Crystal record: V2Fe (Fddd)

V2Fe was derived from Mn2Fe (C2/c) by replacing Mn by V.

How was it computed?
We optimised the atoms and lattice with plane-wave PBEsol in our DFT code, keeping the symmetry. For comparison we relaxed it with the hybrid HSE06 (our DFT code), the machine-learned potential PET-OMat-S and r2SCAN (our DFT code).

Computing times, on virtual CPUs of a shared AMD EPYC server
Method | k-points | One run
PBEsol (our DFT code) | 11×11×10 | 63 s on 1 CPU
TM (VASP) | 11×11×10 | not given
r2SCAN (our DFT code) | 11×11×10 | 72 s on 1 CPU
HSE06 (our DFT code) | 9×9×8 | 69 s on 6 CPUs
HSE03 (our DFT code) | 9×9×8 | 52 s on 6 CPUs
PET-OMat-S | n/a | under 1 s on 1 CPU
PBEsol+DMFT (w2dynamics) | 8×8×8 | not given
One run is the wall time to compute the 6-atom cell from scratch, at fixed geometry with those k-points, plus any analysis of its bands, orbitals and charges, which differs between methods. DMFT's k-points and times are for primitive cells, which can have fewer atoms, and one run covers its bands and all the iterations of its loop.

The cell's proportions changed by 36% as it relaxed. The properties listed below are for a state with no moment on Fe. HSE06 tends to make a metal's bands too wide and its moments too large, so a GGA is often nearer to measurement. The density of states is a broadened average over interpolated bands, and can be 20% or more from the value at the Fermi level itself.

Where are the atoms?
{"space_group": "Fddd (No. 70, origin choice 1)", "abc_angstrom": [4.927, 7.272, 8.012], "angles": [90, 90, 90], "sites": [["V", "16f", 0, 0.1728, 0], ["Fe", "8b", 0, 0, 0.5]]}

What is known of its stability?
At 0 K, PBEsol finds no imaginary vibration at the zone centre, though PET-OMat-S finds a vibration that is very soft or unstable.

What does the calculation predict?
Formation energy (eV/atom): PBEsol gives −0.042, PET-OMat-S gives 0.006, r2SCAN gives 0.149
Volume per atom (Å³): PBEsol gives 11.96, HSE06 gives 11.98, PET-OMat-S gives 12.44, r2SCAN gives 12.17
Bulk modulus (GPa): PBEsol gives 229, r2SCAN gives 226
Density of states at E_F (states/eV per atom): PBEsol gives 0.89, HSE06 gives 0.47, r2SCAN gives 0.78
Shear modulus (GPa): PBEsol gives 70, r2SCAN gives 77
Debye temperature from elasticity (K): PBEsol gives 454, r2SCAN gives 477
Highest phonon at Γ (cm⁻¹): PBEsol gives 335, HSE06 gives 357, PET-OMat-S gives 312, r2SCAN gives 340

It has no band gap in PBEsol, and the states at the Fermi level are mainly V d and Fe d. It has none in HSE06 or HSE03 either. Dynamical mean-field theory (PBEsol+DMFT in w2dynamics; U = 6.6 eV and J = 0.82 eV on Fe d; U = 4.9 eV and J = 0.64 eV on V d) describes the paramagnet at 600 K. Such results depend on U and J. The paramagnet is a Fermi liquid. It has a mass enhancement of 1.3 and no large unscreened d moment.